Relaxed structures: Mg2LaPt2

In Mg2LaPt2, one Mg atom in 12 was replaced by Ca, In or Sn. All runs used one cell of 30 atoms, in which the atoms and the lattice relaxed.

Mg2LaPt2 (P2/m), relaxed in r2SCAN:
{"group": "P2/m", "cell": {"a": 4.259, "b": 4.244, "c": 5.88, "beta": 90.27}, "sites": [["La", "1a", 0, 0, 0], ["Mg", "1f", 0, 0.5, 0.5], ["Mg", "1g", 0.5, 0, 0.5], ["Pt", "2n", 0.4988, 0.5, 0.2274]]}

Mg2LaPt2 (P2/m), relaxed in PBEsol:
{"group": "P2/m", "cell": {"a": 4.229, "b": 4.217, "c": 5.838, "beta": 90.32}, "sites": [["La", "1a", 0, 0, 0], ["Mg", "1f", 0, 0.5, 0.5], ["Mg", "1g", 0.5, 0, 0.5], ["Pt", "2n", 0.4984, 0.5, 0.2259]]}

Ca substituting for Mg in Mg2LaPt2 (P2/m), 1 in 12, relaxed in r2SCAN:
{"group": "C2/m", "cell": {"a": 14.627, "b": 8.56, "c": 12.607, "beta": 124.8}, "sites": [["Ca", "2a", 0, 0, 0], ["La", "4i", 0.084, 0.5, 0.3375], ["La", "4i", 0.0848, 0, 0.3403], ["La", "4i", 0.2479, 0.5, 0.9994], ["Mg", "2b", 0, 0.5, 0], ["Mg", "4h", 0, 0.2587, 0.5], ["Mg", "4i", 0.1621, 0, 0.6616], ["Mg", "4i", 0.177, 0.5, 0.6754], ["Mg", "8j", 0.1661, 0.2636, 0.1683], ["Pt", "8j", 0.0487, 0.2642, 0.9051], ["Pt", "8j", 0.1228, 0.2497, 0.7555], ["Pt", "8j", 0.2111, 0.249, 0.5742]]}

Ca substituting for Mg in Mg2LaPt2 (P2/m), 1 in 12, relaxed in PBEsol:
{"group": "C2/m", "cell": {"a": 14.529, "b": 8.502, "c": 12.512, "beta": 124.85}, "sites": [["Ca", "2a", 0, 0, 0], ["La", "4i", 0.0836, 0.5, 0.3371], ["La", "4i", 0.0844, 0, 0.3398], ["La", "4i", 0.2479, 0.5, 0.9993], ["Mg", "2b", 0, 0.5, 0], ["Mg", "4h", 0, 0.2594, 0.5], ["Mg", "4i", 0.1618, 0, 0.6612], ["Mg", "4i", 0.1772, 0.5, 0.6755], ["Mg", "8j", 0.1657, 0.2629, 0.168], ["Pt", "8j", 0.0488, 0.2638, 0.9047], ["Pt", "8j", 0.123, 0.2496, 0.7564], ["Pt", "8j", 0.2113, 0.2491, 0.5735]]}

In substituting for Mg in Mg2LaPt2 (P2/m), 1 in 12, relaxed in r2SCAN:
{"group": "C2/m", "cell": {"a": 14.549, "b": 8.547, "c": 12.499, "beta": 124.44}, "sites": [["In", "2a", 0, 0, 0], ["La", "4i", 0.0821, 0.5, 0.332], ["La", "4i", 0.0838, 0, 0.333], ["La", "4i", 0.2489, 0.5, 0.998], ["Mg", "2b", 0, 0.5, 0], ["Mg", "4h", 0, 0.2482, 0.5], ["Mg", "4i", 0.1668, 0.5, 0.6649], ["Mg", "4i", 0.1682, 0, 0.668], ["Mg", "8j", 0.1652, 0.2485, 0.1656], ["Pt", "8j", 0.0464, 0.2571, 0.9055], ["Pt", "8j", 0.1232, 0.2515, 0.7564], ["Pt", "8j", 0.2123, 0.2494, 0.5758]]}

In substituting for Mg in Mg2LaPt2 (P2/m), 1 in 12, relaxed in PBEsol:
{"group": "C2/m", "cell": {"a": 14.456, "b": 8.486, "c": 12.413, "beta": 124.43}, "sites": [["In", "2a", 0, 0, 0], ["La", "4i", 0.0822, 0.5, 0.3323], ["La", "4i", 0.0837, 0, 0.3328], ["La", "4i", 0.2494, 0.5, 0.9983], ["Mg", "2b", 0, 0.5, 0], ["Mg", "4h", 0, 0.2483, 0.5], ["Mg", "4i", 0.1671, 0.5, 0.665], ["Mg", "4i", 0.1683, 0, 0.6681], ["Mg", "8j", 0.1652, 0.2483, 0.1656], ["Pt", "8j", 0.0466, 0.2567, 0.9051], ["Pt", "8j", 0.1231, 0.2514, 0.757], ["Pt", "8j", 0.2124, 0.2492, 0.5752]]}

Sn substituting for Mg in Mg2LaPt2 (P2/m), 1 in 12, relaxed in r2SCAN:
{"group": "C2/m", "cell": {"a": 14.503, "b": 8.589, "c": 12.477, "beta": 124.37}, "sites": [["La", "4i", 0.0814, 0.5, 0.331], ["La", "4i", 0.0841, 0, 0.331], ["La", "4i", 0.2493, 0.5, 0.997], ["Mg", "2b", 0, 0.5, 0], ["Mg", "4h", 0, 0.2463, 0.5], ["Mg", "4i", 0.1655, 0.5, 0.6634], ["Mg", "4i", 0.1691, 0, 0.669], ["Mg", "8j", 0.165, 0.2475, 0.1651], ["Pt", "8j", 0.0468, 0.2582, 0.9054], ["Pt", "8j", 0.1233, 0.252, 0.7558], ["Pt", "8j", 0.2128, 0.2495, 0.5765], ["Sn", "2a", 0, 0, 0]]}

Sn substituting for Mg in Mg2LaPt2 (P2/m), 1 in 12, relaxed in PBEsol:
{"group": "C2/m", "cell": {"a": 14.411, "b": 8.523, "c": 12.388, "beta": 124.31}, "sites": [["La", "4i", 0.0816, 0.5, 0.3316], ["La", "4i", 0.084, 0, 0.3308], ["La", "4i", 0.25, 0, 0.0026], ["Mg", "2b", 0, 0.5, 0], ["Mg", "4h", 0, 0.2466, 0.5], ["Mg", "4i", 0.1662, 0.5, 0.664], ["Mg", "4i", 0.169, 0, 0.6689], ["Mg", "8j", 0.1651, 0.2476, 0.1653], ["Pt", "8j", 0.0469, 0.2579, 0.9051], ["Pt", "8j", 0.1231, 0.2518, 0.7564], ["Pt", "8j", 0.2129, 0.2492, 0.5758], ["Sn", "2a", 0, 0, 0]]}
